Orthorhombic AgCu3 from first principles

The starting structure is a calculated one from the Open Quantum Materials Database.

Structure relaxed by r2SCAN in our DFT code. Relaxed separately: PBEsol (our DFT code) and the machine-learned potential PET-OMat-S.

Computing times, on virtual CPUs of a shared AMD EPYC server
Method | k-points | One run
r2SCAN (our DFT code) | 11×11×11 | 2.5 min on 1 CPU
r2SCAN (GPAW) | 11×11×11 | not given
PBEsol (our DFT code) | 11×11×11 | 89 s on 1 CPU
mBEEF (VASP) | 11×11×11 | not given
r2SCAN (our DFT code, second run) | 11×11×11 | 82 s on 1 CPU
HSE06 (our DFT code) | 10×10×10 | 2.9 min on 16 CPUs
HSE12s (our DFT code) | 10×10×10 | 2.2 min on 16 CPUs
PET-OMat-S | n/a | under 1 s on 1 CPU
One run is the wall time to compute the 8-atom cell from scratch, at fixed geometry with those k-points, plus any analysis of its bands, orbitals and charges, which differs between methods.

The density of states is a broadened average over interpolated bands, and can be 20% or more from the value at the Fermi level itself.

The crystal is orthorhombic (Imma). Its primitive cell in fractional coordinates:
a, b, c = 3.688, 3.774, 7.893 Å; α, β, γ = 103.83°, 103.51°, 90°
Cu 0.9287 0.6787 0.8574
Cu 0.0713 0.3213 0.1426
Cu 0.6935 0.4435 0.387
Cu 0.3065 0.5565 0.613
Cu 0.1942 0.9442 0.3883
Cu 0.8058 0.0558 0.6117
Ag 0.4325 0.1825 0.8649
Ag 0.5675 0.8175 0.1351

Property | Method and value
Formation energy (eV/atom) | r2SCAN gives 0.086, PBEsol gives 0.072, PET-OMat-S gives 0.071
Volume per atom (Å³) | r2SCAN gives 12.94, PBEsol gives 12.71, PET-OMat-S gives 13.32
Bulk modulus (GPa) | PBEsol gives 151, PET-OMat-S gives 123
Density of states at E_F (states/eV per atom) | r2SCAN gives 0.27, PBEsol gives 0.29
Shear modulus (GPa) | PBEsol gives 47, PET-OMat-S gives 35
Debye temperature from elasticity (K) | PBEsol gives 316, PET-OMat-S gives 276
Highest phonon at Γ (cm⁻¹) | PBEsol gives 238, PET-OMat-S gives 221

It has no band gap in r2SCAN. It has none in HSE06 or HSE12s either.

A sample of this composition has been made, with a cell that fits Fm-3m (Klement, 1962).

At 0 K, PBEsol finds no imaginary vibration at the zone centre. In r2SCAN it is unstable against its elements.